MgCdSn2O4 (P3m1)

This crystal was derived from MgCdZn2O4 (P3m1; itself made from CdZn3O4 by substitution) by replacing Zn by Sn.

VASP relaxed the cell in PBEsol, with PBE PAW potentials (O, Mg, Cd, Sn_d), a 520 eV cutoff, Gaussian smearing of 0.1 eV. A copy was also relaxed with the machine-learned potential SevenNet-0.

Computing times, on virtual CPUs of a shared server
Method | k-points | One run
PBEsol (VASP) | 13×13×4 | 2.5 min on 2 CPUs
SevenNet-0 | n/a | under 1 s on 1 CPU
One run is the wall time to compute the 8-atom cell from scratch, at fixed geometry with those k-points, plus any analysis of its bands, orbitals and charges, which differs between methods.

A machine-learned potential finds that this structure, once disturbed, distorts and gains at least 158 meV per atom.

Formation energy (eV/atom): PBEsol gives −1.334, SevenNet-0 gives −1.340
Volume per atom (Å³): PBEsol gives 16.21, SevenNet-0 gives 17.13

It has no band gap in PBEsol.

At 0 K, SevenNet-0 finds a vibration that is very soft or unstable.

{"space_group": "P3m1 (No. 156)", "abc_angstrom": [3.435, 3.435, 12.689], "angles": [90, 90, 120], "sites": [["O", "1a", 0, 0, 0.0718], ["O", "1a", 0, 0, 0.5889], ["O", "1b", 0.3333, 0.6667, 0.3142], ["O", "1b", 0.3333, 0.6667, 0.782], ["Mg", "1a", 0, 0, 0.7483], ["Sn", "1b", 0.3333, 0.6667, 0.9839], ["Sn", "1b", 0.3333, 0.6667, 0.5028], ["Cd", "1a", 0, 0, 0.2481]]}

Mg has 4 O at 2.02 to 2.03 Å; Cd has 4 O at 2.15 to 2.24 Å; Sn has 4 O at 2.26 to 2.56 Å.